Trigonal LuSc2H3F6 from first principles

This crystal was built from LuHF2 (P3m1; itself made from LuF3 by substitution) by replacing 66.7% of the Lu by Sc in an ordered pattern.

Structure relaxed by PBEsol in the program GPAW. Also run on that structure: LDA (VASP). Relaxed separately: the machine-learned potential PET-MAD-S 1.6.

Computing times, on virtual CPUs of a shared server
Method | k-points | One run
PBEsol (GPAW) | 5×5×5 | 2.9 min on 2 CPUs
LDA (VASP) | 5×5×5 | not given
PET-MAD-S 1.6 | n/a | under 1 s on 1 CPU
One run is the wall time to compute the 12-atom cell from scratch, at fixed geometry with those k-points, plus any analysis of its bands, orbitals and charges, which differs between methods.

In PBEsol, the conduction edge lies off the points of symmetry and was only roughly located, which at times puts the electron mass 10% or more off. In PBEsol, the valence edge lies off the points of symmetry and was only roughly located, which at times puts the hole mass 10% or more off.

Band gap (eV): PBEsol gives 3.70, LDA gives 3.60
Formation energy (eV/atom): PBEsol gives −2.710, PET-MAD-S 1.6 gives −2.929
Volume per atom (Å³): PBEsol gives 12.01, PET-MAD-S 1.6 gives 12.14
Harmonic-mean electron mass (m_e): PBEsol gives 4.056, LDA gives 3.810
Harmonic-mean hole mass (m_e): PBEsol gives 2.05, LDA gives 1.86

In PBEsol the gap is indirect; the valence edge is mainly F p and H s; the conduction edge is mainly Sc d.

At 0 K, PET-MAD-S 1.6 finds it unstable, with imaginary vibration at the zone centre (down to 56i cm⁻¹). Its PBEsol energy of mixing from LuHF2 and ScHF2 in the P3m1 structure is +4 meV/atom.

{"space_group": "R3 (No. 146, hexagonal axes)", "abc_angstrom": [6.365, 6.365, 12.321], "angles": [90, 90, 120], "sites": [["H", "9b", 0.3316, 0.3374, 0.1328], ["F", "9b", 0.0055, 0.3299, 0.2005], ["F", "3a", 0, 0, 0.0079], ["F", "3a", 0, 0, 0.3349], ["F", "3a", 0, 0, 0.6605], ["Sc", "3a", 0, 0, 0.1683], ["Sc", "3a", 0, 0, 0.4969], ["Lu", "3a", 0, 0, 0.8318]]}